Relaxed structures: Pd3Au12In

One point defect at a time was put into Pd3Au12In: Pd vacancy (site 1 of 2); In-on-Pd antisite (site 1 of 2); Pd vacancy (site 2 of 2). The perfect cell has 32 atoms. Its lattice was held, and the atoms relaxed.

A neutral Pd vacancy (site 1 of 2) in Pd3Au12In (P4/mmm), 32-atom cell, relaxed in r2SCAN:
{"group": "I4/mmm", "cell": {"a": 5.801, "c": 32.677}, "sites": [["Au", "4c", 0, 0.5, 0], ["Au", "4d", 0, 0.5, 0.25], ["Au", "8g", 0, 0.5, 0.1216], ["Au", "16m", 0.2473, 0.2473, 0.0601], ["Au", "16m", 0.2499, 0.2499, 0.3159], ["In", "4e", 0, 0, 0.2497], ["Pd", "2b", 0, 0, 0.5], ["Pd", "4e", 0, 0, 0.1219], ["Pd", "4e", 0, 0, 0.3775]]}

A neutral Pd vacancy (site 1 of 2) in Pd3Au12In (P4/mmm), 32-atom cell, relaxed in PBEsol:
{"group": "I4/mmm", "cell": {"a": 5.743, "c": 32.412}, "sites": [["Au", "4c", 0, 0.5, 0], ["Au", "4d", 0, 0.5, 0.25], ["Au", "8g", 0, 0.5, 0.1216], ["Au", "16m", 0.2475, 0.2475, 0.0601], ["Au", "16m", 0.25, 0.25, 0.316], ["In", "4e", 0, 0, 0.2498], ["Pd", "2b", 0, 0, 0.5], ["Pd", "4e", 0, 0, 0.1218], ["Pd", "4e", 0, 0, 0.3777]]}

A neutral In-on-Pd antisite (site 1 of 2) in Pd3Au12In (P4/mmm), 32-atom cell, relaxed in r2SCAN:
{"group": "I4/mmm", "cell": {"a": 5.801, "c": 32.677}, "sites": [["Au", "4c", 0, 0.5, 0], ["Au", "4d", 0, 0.5, 0.25], ["Au", "8g", 0, 0.5, 0.1237], ["Au", "16m", 0.2482, 0.2482, 0.4374], ["Au", "16m", 0.2499, 0.2499, 0.1852], ["In", "2a", 0, 0, 0], ["In", "4e", 0, 0, 0.2499], ["Pd", "2b", 0, 0, 0.5], ["Pd", "4e", 0, 0, 0.1234], ["Pd", "4e", 0, 0, 0.376]]}

A neutral In-on-Pd antisite (site 1 of 2) in Pd3Au12In (P4/mmm), 32-atom cell, relaxed in PBEsol:
{"group": "I4/mmm", "cell": {"a": 5.743, "c": 32.412}, "sites": [["Au", "4c", 0, 0.5, 0], ["Au", "4d", 0, 0.5, 0.25], ["Au", "8g", 0, 0.5, 0.1238], ["Au", "16m", 0.2482, 0.2482, 0.4374], ["Au", "16m", 0.2499, 0.2499, 0.1852], ["In", "2a", 0, 0, 0], ["In", "4e", 0, 0, 0.2499], ["Pd", "2b", 0, 0, 0.5], ["Pd", "4e", 0, 0, 0.1234], ["Pd", "4e", 0, 0, 0.376]]}

A neutral Pd vacancy (site 2 of 2) in Pd3Au12In (P4/mmm), 32-atom cell, relaxed in r2SCAN:
{"group": "I4mm", "cell": {"a": 5.801, "c": 32.677}, "sites": [["Au", "4b", 0, 0.5, 0.001], ["Au", "4b", 0, 0.5, 0.1226], ["Au", "4b", 0, 0.5, 0.2478], ["Au", "4b", 0, 0.5, 0.3775], ["Au", "8c", 0.2471, 0.2471, 0.0627], ["Au", "8c", 0.2473, 0.2473, 0.1831], ["Au", "8c", 0.2493, 0.2493, 0.3151], ["Au", "8c", 0.2497, 0.2497, 0.9392], ["In", "2a", 0, 0, 0.2497], ["In", "2a", 0, 0, 0.7508], ["Pd", "2a", 0, 0, 0.001], ["Pd", "2a", 0, 0, 0.3774], ["Pd", "2a", 0, 0, 0.5005], ["Pd", "2a", 0, 0, 0.6227], ["Pd", "2a", 0, 0, 0.8771]]}

A neutral Pd vacancy (site 2 of 2) in Pd3Au12In (P4/mmm), 32-atom cell, relaxed in PBEsol:
{"group": "I4mm", "cell": {"a": 5.743, "c": 32.412}, "sites": [["Au", "4b", 0, 0.5, 0.001], ["Au", "4b", 0, 0.5, 0.1225], ["Au", "4b", 0, 0.5, 0.2479], ["Au", "4b", 0, 0.5, 0.3775], ["Au", "8c", 0.2472, 0.2472, 0.0626], ["Au", "8c", 0.2476, 0.2476, 0.183], ["Au", "8c", 0.2494, 0.2494, 0.3152], ["Au", "8c", 0.2497, 0.2497, 0.9392], ["In", "2a", 0, 0, 0.2497], ["In", "2a", 0, 0, 0.7506], ["Pd", "2a", 0, 0, 0.001], ["Pd", "2a", 0, 0, 0.3776], ["Pd", "2a", 0, 0, 0.5006], ["Pd", "2a", 0, 0, 0.6225], ["Pd", "2a", 0, 0, 0.8773]]}
